Relaxed structures: YSi2

In YSi2, every Y atom was replaced by Sc or Er. Each began in the structure of YSi2, and the atoms and the lattice relaxed within its symmetry.

YSi2 (P6/mmm), relaxed in PBEsol+U (VASP):
{"group": "P6/mmm", "cell": {"a": 4.072, "c": 3.89}, "sites": [["Si", "2d", "1/3", "2/3", 0.5], ["Y", "1a", 0, 0, 0]]}

ScSi2 (P6/mmm), unstable to distortion according to a learned potential, relaxed in PBEsol (our DFT code):
{"group": "P6/mmm", "cell": {"a": 4.004, "c": 3.56}, "sites": [["Sc", "1a", 0, 0, 0], ["Si", "2d", "1/3", "2/3", 0.5]]}

ScSi2 (P6/mmm), unstable to distortion according to a learned potential, relaxed in PBEsol+U (VASP):
{"group": "P6/mmm", "cell": {"a": 4.007, "c": 3.562}, "sites": [["Sc", "1a", 0, 0, 0], ["Si", "2d", "1/3", "2/3", 0.5]]}

ScSi2 (P6/mmm), unstable to distortion according to a learned potential, relaxed in HSE06 (our DFT code):
{"group": "P6/mmm", "cell": {"a": 4.005, "c": 3.628}, "sites": [["Sc", "1a", 0, 0, 0], ["Si", "2d", "1/3", "2/3", 0.5]]}

ErSi2 (P6/mmm), spin-polarized, not the ground state, relaxed in PBEsol (our DFT code):
{"group": "P6/mmm", "cell": {"a": 4.024, "c": 3.801}, "sites": [["Er", "1a", 0, 0, 0], ["Si", "2d", "1/3", "2/3", 0.5]]}

ErSi2 (P6/mmm), spin-polarized, not the ground state, relaxed in PBEsol+U (VASP) (doubtful: the run may have ended in a false, metastable or unconverged electronic or spin state):
{"group": "P6/mmm", "cell": {"a": 4.027, "c": 3.977}, "sites": [["Er", "1a", 0, 0, 0], ["Si", "2d", "1/3", "2/3", 0.5]]}

ErSi2 (P6/mmm), spin-polarized, not the ground state, relaxed in r2SCAN (VASP):
{"group": "P6/mmm", "cell": {"a": 4.058, "c": 3.917}, "sites": [["Er", "1a", 0, 0, 0], ["Si", "2d", "1/3", "2/3", 0.5]]}

ErSi2 (P6/mmm), spin-polarized, not the ground state, relaxed in HSE06 (our DFT code) (doubtful):
{"group": "P6/mmm", "cell": {"a": 4.084, "c": 3.854}, "sites": [["Er", "1a", 0, 0, 0], ["Si", "2d", "1/3", "2/3", 0.5]]}

ScSi2 (P6/mmm), held on the lattice of YSi2, relaxed in PBEsol (our DFT code):
{"group": "P6/mmm", "cell": {"a": 4.071, "c": 3.89}, "sites": [["Sc", "1a", 0, 0, 0], ["Si", "2d", "1/3", "2/3", 0.5]]}

ScSi2 (P6/mmm), held on the lattice of YSi2, relaxed in PBEsol+U (VASP):
{"group": "P6/mmm", "cell": {"a": 4.072, "c": 3.89}, "sites": [["Sc", "1a", 0, 0, 0], ["Si", "2d", "1/3", "2/3", 0.5]]}

ScSi2 (P6/mmm), held on the lattice of YSi2, relaxed in r2SCAN (VASP):
{"group": "P6/mmm", "cell": {"a": 4.07, "c": 3.995}, "sites": [["Sc", "1a", 0, 0, 0], ["Si", "2d", "1/3", "2/3", 0.5]]}

ScSi2 (P6/mmm), held on the lattice of YSi2, relaxed in HSE06 (our DFT code):
{"group": "P6/mmm", "cell": {"a": 4.088, "c": 3.937}, "sites": [["Sc", "1a", 0, 0, 0], ["Si", "2d", "1/3", "2/3", 0.5]]}
